Computed properties of K5H4F (Immm)

The starting structure is a calculated one from the Alexandria database (agm006087699).

Structure relaxed by HSE06 in our DFT code. Relaxed separately: r2SCAN (our DFT code), the machine-learned potential PET-MAD-S 1.6 and r2SCAN+rVV10 (our DFT code).

Computing times, on virtual CPUs of a shared AMD EPYC server
Method | k-points | One run
HSE06 (our DFT code) | 6×6×6 | 52 s on 4 CPUs
HSE06 (VASP) | 4×4×4 | not given
r2SCAN (our DFT code) | 6×6×6 | 46 s on 1 CPU
r2SCAN+rVV10 (our DFT code) | 6×6×6 | 28 s on 1 CPU
MGGAC (VASP) | 6×6×6 | not given
HISS (our DFT code) | 4×4×4 | 47 s on 2 CPUs
PET-MAD-S 1.6 | n/a | under 1 s on 1 CPU
One run is the wall time to compute the 10-atom cell from scratch, at fixed geometry with those k-points, plus any analysis of its bands, orbitals and charges, which differs between methods. Semilocal runs correct the energies, forces and stresses of HSE06 (VASP) and HISS (our DFT code) for a coarse k-mesh, and a single run's time leaves them out.

The crystal is orthorhombic (Immm). Its primitive cell in extended XYZ format, in Å:
10
Lattice="-3.9544 0 0 0 -5.5922 0 -1.9772 -2.7961 9.912" pbc="T T T"
H -1.977 -5.592 1.948
H -3.954 -2.796 7.964
H -1.977 -5.592 5.985
H -3.954 -2.796 3.927
F 0 -2.796 0
K 0 0 0
K -3.954 -5.592 3.973
K -1.977 -2.796 5.939
K -3.954 -5.592 8.038
K -1.977 -2.796 1.874

At 0 K, PBEsol in our DFT code finds no imaginary vibration at the zone centre.

Property | Method and value
Band gap (eV) | HSE06 gives 4.70, r2SCAN gives 4.06, r2SCAN+rVV10 gives 4.02
Formation energy (eV/atom) | HSE06 gives −0.734, r2SCAN gives −0.813, PET-MAD-S 1.6 gives −0.823, r2SCAN+rVV10 gives −0.834
Volume per atom (Å³) | HSE06 gives 21.92, r2SCAN gives 21.60, PET-MAD-S 1.6 gives 21.40, r2SCAN+rVV10 gives 21.14
Bulk modulus (GPa) | PET-MAD-S 1.6 gives 17
Harmonic-mean electron mass (m_e) | r2SCAN gives 0.656, r2SCAN+rVV10 gives 0.657
Harmonic-mean hole mass (m_e) | r2SCAN gives 1.80, r2SCAN+rVV10 gives 1.72
Shear modulus (GPa) | PET-MAD-S 1.6 gives 13
Debye temperature from elasticity (K) | PET-MAD-S 1.6 gives 331
Highest TO phonon at Γ (cm⁻¹) | PET-MAD-S 1.6 gives 768

In HSE06 the gap is indirect; the valence edge is mainly H s.